Sr3Zn2Sn4 (C2/m)

The starting structure is a calculated one from the Alexandria database (agm003338663).

Method
The geometry is from r2SCAN (our DFT code, 500 eV cutoff) under symmetry constraints. Values from PBEsol (our DFT code) and the machine-learned potential PET-MAD-S 1.6 follow a separate relaxation.

Computing times, on virtual CPUs of a shared Intel Xeon server
Method | k-points | One run
r2SCAN (our DFT code) | 7×7×4 | 2.2 min on 2 CPUs
r2SCAN (VASP) | 7×7×4 | not given
PBEsol (our DFT code) | 7×7×4 | 2.1 min on 1 CPU
r2SCAN+D3(BJ)-ATM (our DFT code) | 7×7×4 | 2.2 min on 1 CPU
HSE06 (our DFT code) | 7×7×4 | 2.2 min on 8 CPUs
HISS (our DFT code) | 7×7×4 | 1.7 min on 8 CPUs
PET-MAD-S 1.6 | n/a | under 1 s on 1 CPU
One run is the wall time to compute the 9-atom cell from scratch, at fixed geometry with those k-points, plus any analysis of its bands, orbitals and charges, which differs between methods.

The density of states is a broadened average over interpolated bands, and can be 20% or more from the value at the Fermi level itself.

Structure
The crystal is monoclinic (C2/m). Its primitive cell in fractional coordinates:
a, b, c = 6.502, 6.502, 9.146 Å; α, β, γ = 100.97°, 100.97°, 42.47°
Zn 0.3064 0.3064 0.6328
Zn 0.6936 0.6936 0.3671
Sr 0 0 0
Sr 0.3772 0.3772 0.3064
Sr 0.6228 0.6228 0.6936
Sn 0.0858 0.0858 0.399
Sn 0.9142 0.9142 0.601
Sn 0.2946 0.2946 0.9298
Sn 0.7054 0.7054 0.0702

Stability
At 0 K, PBEsol finds no imaginary vibration at the zone centre.

Properties
Formation energy (eV/atom): r2SCAN gives −0.578, PBEsol gives −0.547, PET-MAD-S 1.6 gives −0.602
Volume per atom (Å³): r2SCAN gives 28.40, PBEsol gives 27.35, PET-MAD-S 1.6 gives 28.48
Bulk modulus (GPa): PBEsol gives 44, PET-MAD-S 1.6 gives 36
Density of states at E_F (states/eV per atom): r2SCAN gives 0.22, PBEsol gives 0.25
Shear modulus (GPa): PBEsol gives 26, PET-MAD-S 1.6 gives 23
Debye temperature from elasticity (K): PBEsol gives 230, PET-MAD-S 1.6 gives 218
Highest phonon at Γ (cm⁻¹): PBEsol gives 167, PET-MAD-S 1.6 gives 174

It has no band gap in r2SCAN. It has none in HSE06 or HISS either.